Relaxed structures: Al4P2AsSb

A uniaxial stress strained Al4P2AsSb along [001]. Positive strain is tensile. Indices refer to the conventional cell of the ordered crystal (Pmm2). On the tetragonal axes of the simpler crystal in which As and Sb aren't told apart, [001] is of the type <001>. The atoms and the rest of the lattice relaxed, so that the only stress is the imposed one.

Al4P2AsSb (Pmm2), -1.5% uniaxial strain along [001], relaxed in PBEsol (VASP):
{"group": "Pmm2", "cell": {"a": 4.046, "b": 8.102, "c": 5.597}, "sites": [["Al", "1a", 0, 0, 0.25], ["Al", "1b", 0, 0.5, 0.2895], ["Al", "2h", 0.5, 0.2354, 0.7309], ["As", "1c", 0.5, 0, 0.0011], ["P", "2g", 0, 0.2411, 0.4996], ["Sb", "1d", 0.5, 0.5, 0.9984]]}

Al4P2AsSb (Pmm2), +1.5% uniaxial strain along [001], relaxed in PBEsol (VASP):
{"group": "Pmm2", "cell": {"a": 4.006, "b": 8.021, "c": 5.767}, "sites": [["Al", "1a", 0, 0, 0.2497], ["Al", "1b", 0, 0.5, 0.2883], ["Al", "2h", 0.5, 0.2356, 0.7316], ["As", "1c", 0.5, 0, 0.0005], ["P", "2g", 0, 0.2409, 0.4996], ["Sb", "1d", 0.5, 0.5, 0.9991]]}

Al4P2AsSb (Pmm2), +3% uniaxial strain along [001], relaxed in PBEsol (VASP):
{"group": "Pmm2", "cell": {"a": 3.987, "b": 7.983, "c": 5.852}, "sites": [["Al", "1a", 0, 0, 0.2495], ["Al", "1b", 0, 0.5, 0.2878], ["Al", "2h", 0.5, 0.2357, 0.7319], ["As", "1c", 0.5, 0, 0.0002], ["P", "2g", 0, 0.2408, 0.4996], ["Sb", "1d", 0.5, 0.5, 0.9994]]}

Al4P2AsSb (Pmm2), +3% uniaxial strain along [001], other dimensions held, relaxed in PBEsol (VASP):
{"group": "Pmm2", "cell": {"a": 4.025, "b": 8.061, "c": 5.852}, "sites": [["Al", "1a", 0, 0, 0.2498], ["Al", "1b", 0, 0.5, 0.2874], ["Al", "2h", 0.5, 0.2357, 0.732], ["As", "1c", 0.5, 0, 0], ["P", "2g", 0, 0.2411, 0.4997], ["Sb", "1d", 0.5, 0.5, 0.9994]]}
